Relaxed structures: KLaTi2O6

The amount of Sb in KLaTi2O6 was varied, by putting it in place of one Ti atom in cells of 40 and 20 atoms. In each cell the atoms and the lattice relaxed.

Sb substituting for Ti in KLaTi2O6 (P4/mmm), 12.5% Sb, spin-polarized, relaxed in PBEsol (VASP):
{"group": "I4mm", "cell": {"a": 7.821, "c": 15.643}, "sites": [["K", "8c", 0.2469, 0.2469, 0.7488], ["La", "8c", 0.2465, 0.2465, 0.0038], ["O", "2a", 0, 0, 0.0007], ["O", "2a", 0, 0, 0.2482], ["O", "2a", 0, 0, 0.4987], ["O", "2a", 0, 0, 0.7497], ["O", "4b", 0, 0.5, 0.2503], ["O", "4b", 0, 0.5, 0.4994], ["O", "8d", 0, 0.2496, 0.6134], ["O", "8d", 0, 0.2498, 0.1136], ["O", "8d", 0, 0.2502, 0.8862], ["O", "8d", 0, 0.2507, 0.3851], ["Sb", "2a", 0, 0, 0.3725], ["Ti", "2a", 0, 0, 0.1259], ["Ti", "2a", 0, 0, 0.6298], ["Ti", "2a", 0, 0, 0.8728], ["Ti", "4b", 0, 0.5, 0.1274], ["Ti", "4b", 0, 0.5, 0.3718]]}

Sb substituting for Ti in KLaTi2O6 (P4/mmm), 25% Sb, spin-polarized, relaxed in PBEsol (VASP):
20
Lattice="0 0 -5.5581 -5.5581 0 0 2.779 7.8804 2.779" pbc="T T T"
O -4.178 2.163 -4.159
O -1.38 2.163 -4.159
Ti 0 1.906 -2.779
O 0 3.938 -2.779
La -2.779 4.052 -2.779
Ti 0 5.878 -2.779
K -2.779 7.825 -2.779
O 0 7.84 -2.779
O -4.178 2.163 -1.399
O -1.38 2.163 -1.399
O -1.396 5.722 -1.384
O 1.396 5.722 -1.384
Sb -2.779 1.923 0
O -2.779 3.919 0
La 0 4.052 0
Ti -2.779 5.992 0
K 0 7.825 0
O -2.779 7.878 0
O -1.396 5.722 1.384
O 1.396 5.722 1.384
